Orthorhombic Cd2BrCl3 from first principles

Cd2BrCl3 was derived from CdCl2 (R-3m) by relaxing it anew from a structure of space group P-4m2, then replacing 25% of the Cl by Br in an ordered pattern.

How was it computed?
We optimised the atoms and lattice with plane-wave PBE+D3(BJ) in Quantum ESPRESSO, keeping the symmetry. For comparison we relaxed it with the machine-learned potential SevenNet-l3i5+D3(BJ).

Computing times, on virtual CPUs of a shared server
Method | k-points | One run
PBE+D3(BJ) (Quantum ESPRESSO) | 5×5×5 | 2.6 min on 4 CPUs
SevenNet-l3i5+D3(BJ) | n/a | under 1 s on 1 CPU
One run is the wall time to compute the 6-atom cell from scratch, at fixed geometry with those k-points, plus any analysis of its bands, orbitals and charges, which differs between methods.

The formation energy's elemental references include the Br2 molecule.

Where are the atoms?
data_Cd2BrCl3
_symmetry_space_group_name_H-M 'Fmm2'
_symmetry_Int_Tables_number 42
_cell_length_a 8.037
_cell_length_b 8.174
_cell_length_c 10.933
_cell_angle_alpha 90
_cell_angle_beta 90
_cell_angle_gamma 90
loop_
_atom_site_label
_atom_site_fract_x
_atom_site_fract_y
_atom_site_fract_z
Br1 0 0 0.8544
Cl1 0 0 0.3683
Cl2 0.25 0.25 0.1372
Cd1 0 0.2516 0.0015

Cd has 1 Br at 2.61 and 3 Cl at 2.50 Å.

What does the calculation predict?
Property | Method and value
Band gap (eV) | PBE+D3(BJ) gives 2.70
Formation energy (eV/atom) | PBE+D3(BJ) gives −1.104, SevenNet-l3i5+D3(BJ) gives −1.081
Volume per atom (Å³) | PBE+D3(BJ) gives 29.93, SevenNet-l3i5+D3(BJ) gives 29.80

In PBE+D3(BJ) the gap is direct in this ordered cell; the valence edge is mainly Br p and Cl p.

What is known of its stability?
At 0 K, SevenNet-l3i5+D3(BJ) finds almost no stiffness against one strain.